Crystal record: Ga5P4As (R3m)

The starting structure is that of GaP (F-43m), with 1/5 of the P replaced by As in one ordered arrangement.

Method
ABINIT relaxed the cell in PBEsol, with JTH v2.0 PAW datasets, a 15 Ha cutoff and 0.02 eV Gaussian smearing. A copy was also relaxed with the machine-learned potential MACE-MPA-0+D3(BJ).

Computing times, on virtual CPUs of a shared server
Method | k-points | One run
PBEsol (ABINIT) | 7×7×7 | 5.6 min on 16 CPUs
MACE-MPA-0+D3(BJ) | n/a | under 1 s on 1 CPU
One run is the wall time to compute the 10-atom cell from scratch, at fixed geometry with those k-points, plus any analysis of its bands, orbitals and charges, which differs between methods.

The formation energy's elemental references include orthorhombic P.

Properties
Property | Method and value
Band gap (eV) | PBEsol gives 1.25
Formation energy (eV/atom) | PBEsol gives −0.385, MACE-MPA-0+D3(BJ) gives −0.391
Volume per atom (Å³) | PBEsol gives 20.64, MACE-MPA-0+D3(BJ) gives 20.74
Bulk modulus (GPa) | MACE-MPA-0+D3(BJ) gives 83

In PBEsol the gap is nearly direct; the valence edge is mainly As p and P p; the conduction edge is mainly Ga s, P s and Ga p. The tight-binding model GFN1-xTB disagrees on the volume per atom, giving 22.77 Å³.

Experiment
The measured band gap is 2.2 eV at 300 K (quoted by Dudarev, 2023; on samples of about this composition whose sites are disordered), while PBEsol gives 1.25 eV.

Stability
At 0 K, MACE-MPA-0+D3(BJ) finds no imaginary vibration at the zone centre.

Structure
The crystal is trigonal (R3m). Its primitive cell in POSCAR format:
Ga5P4As
1.0
1.9397 1.1199 15.8361
-1.9397 1.1199 15.8361
0 -2.2398 15.8361
P Ga As
4 5 1
Direct
0.9504 0.9504 0.9504
0.5511 0.5511 0.5511
0.7488 0.7488 0.7488
0.3496 0.3496 0.3496
0 0 0
0.6008 0.6008 0.6008
0.2016 0.2016 0.2016
0.7984 0.7984 0.7984
0.3992 0.3992 0.3992
0.1501 0.1501 0.1501